Na4Fe3ZnAs4 (Pmm2)

The starting structure is that of NaFeAs (P4/nmm), with 1/4 of the Fe replaced by Zn in one ordered arrangement.

VASP relaxed the cell in PBE, with PBE PAW potentials (Na_pv, Fe, Zn, As), a 450 eV cutoff, Gaussian smearing of 0.1 eV. That geometry also served for r2SCAN (VASP). A copy was also relaxed with the machine-learned potential PET-OMat-S.

Computing times, on virtual CPUs of a shared server
Method | k-points | Work | Runs | Total CPU time
PBE (VASP) | 4×4×4 or 8×4×4 | 3 cells of 12 to 24 atoms, relaxed | 27 | 16 h
r2SCAN (VASP) | 8×4×4 | 2 cells of 12 atoms, fixed geometry | 10 | 4.8 h
PET-OMat-S | n/a | 3 cells of 12 to 24 atoms, relaxed, some with phonons and elastic constants | 100 | 1.4 min
This crystal was computed as one of a series. A total includes any relaxation, mostly from another method's geometry, and further runs for band edges, spin states, other properties or references, whose cells and meshes can differ.

The density of states is a broadened average over interpolated bands, and can be 20% or more from the value at the Fermi level itself. The spins were started parallel, and another order may lie lower. The k-mesh alone can make changes of about 3% in the density of states, so its trend here is hardly resolved.

Property | Method and value
Formation energy (eV/atom) | PBE gives −0.261, PET-OMat-S gives −0.265
Bulk modulus (GPa) | PET-OMat-S gives 39
Density of states within 0.4 eV of E_F (states/eV per atom) | PBE gives 0.62, r2SCAN gives 0.37

At 0 K, PET-OMat-S finds no imaginary vibration in a supercell of 24 atoms.

The crystal is orthorhombic (Pmm2). Its primitive cell in fractional coordinates:
a, b, c = 3.94, 7.932, 7.297 Å; α, β, γ = 90°, 90°, 90°
Na 0 0 0.3587
Na 0.5 0.7503 0.6458
Na 0 0.5 0.3509
Na 0.5 0.2497 0.6458
Fe 0 0.7663 0.9993
Fe 0.5 0 0.9981
Fe 0 0.2337 0.9993
Zn 0.5 0.5 0.0038
As 0.5 0.7601 0.2101
As 0 0 0.7872
As 0.5 0.2399 0.2101
As 0 0.5 0.7909